Relaxed structures: MgInAlSe4

In MgInAlSe4, every Mg atom was replaced by Ca, Co or Cd. Each began in the structure of MgInAlSe4, and the atoms and the lattice relaxed within its symmetry.

MgInAlSe4 (I-4), relaxed in HSE06 (VASP):
{"group": "I-4", "cell": {"a": 5.941, "c": 10.925}, "sites": [["Al", "2d", 0, 0.5, 0.75], ["In", "2b", 0, 0, 0.5], ["Mg", "2a", 0, 0, 0], ["Se", "8g", 0.2446, 0.2536, 0.861]]}

MgInAlSe4 (I-4), relaxed in PBEsol (GPAW):
{"group": "I-4", "cell": {"a": 5.869, "c": 10.855}, "sites": [["Al", "2d", 0, 0.5, 0.75], ["In", "2b", 0, 0, 0.5], ["Mg", "2a", 0, 0, 0], ["Se", "8g", 0.2458, 0.7473, 0.1426]]}

CoInAlSe4 (I-4), spin-polarized, relaxed in PBEsol (GPAW):
{"group": "I-4", "cell": {"a": 5.631, "c": 10.842}, "sites": [["Al", "2d", 0, 0.5, 0.75], ["Co", "2a", 0, 0, 0], ["In", "2b", 0, 0, 0.5], ["Se", "8g", 0.2208, 0.7589, 0.1365]]}

CoInAlSe4 (I-4), spin-polarized, relaxed in r2SCAN (VASP):
{"group": "I-4", "cell": {"a": 5.724, "c": 10.983}, "sites": [["Al", "2d", 0, 0.5, 0.75], ["Co", "2a", 0, 0, 0], ["In", "2b", 0, 0, 0.5], ["Se", "8g", 0.2333, 0.7623, 0.1355]]}

CdInAlSe4 (I-4), relaxed in HSE06 (VASP):
{"group": "I-4", "cell": {"a": 6.004, "c": 10.943}, "sites": [["Al", "2d", 0, 0.5, 0.75], ["Cd", "2a", 0, 0, 0], ["In", "2b", 0, 0, 0.5], ["Se", "8g", 0.2408, 0.7505, 0.6423]]}

CdInAlSe4 (I-4), relaxed in PBEsol (GPAW):
{"group": "I-4", "cell": {"a": 5.892, "c": 10.885}, "sites": [["Al", "2d", 0, 0.5, 0.75], ["Cd", "2a", 0, 0, 0], ["In", "2b", 0, 0, 0.5], ["Se", "8g", 0.2423, 0.2518, 0.3546]]}

CdInAlSe4 (I-4), held on the lattice of MgInAlSe4, relaxed in HSE06 (VASP):
{"group": "I-4", "cell": {"a": 5.941, "c": 10.926}, "sites": [["Al", "2d", 0, 0.5, 0.75], ["Cd", "2a", 0, 0, 0], ["In", "2b", 0, 0, 0.5], ["Se", "8g", 0.244, 0.7532, 0.6435]]}

CdInAlSe4 (I-4), held on the lattice of MgInAlSe4, relaxed in PBEsol (GPAW):
{"group": "I-4", "cell": {"a": 5.87, "c": 10.854}, "sites": [["Al", "2d", 0, 0.5, 0.75], ["Cd", "2a", 0, 0, 0], ["In", "2b", 0, 0, 0.5], ["Se", "8g", 0.241, 0.2532, 0.354]]}
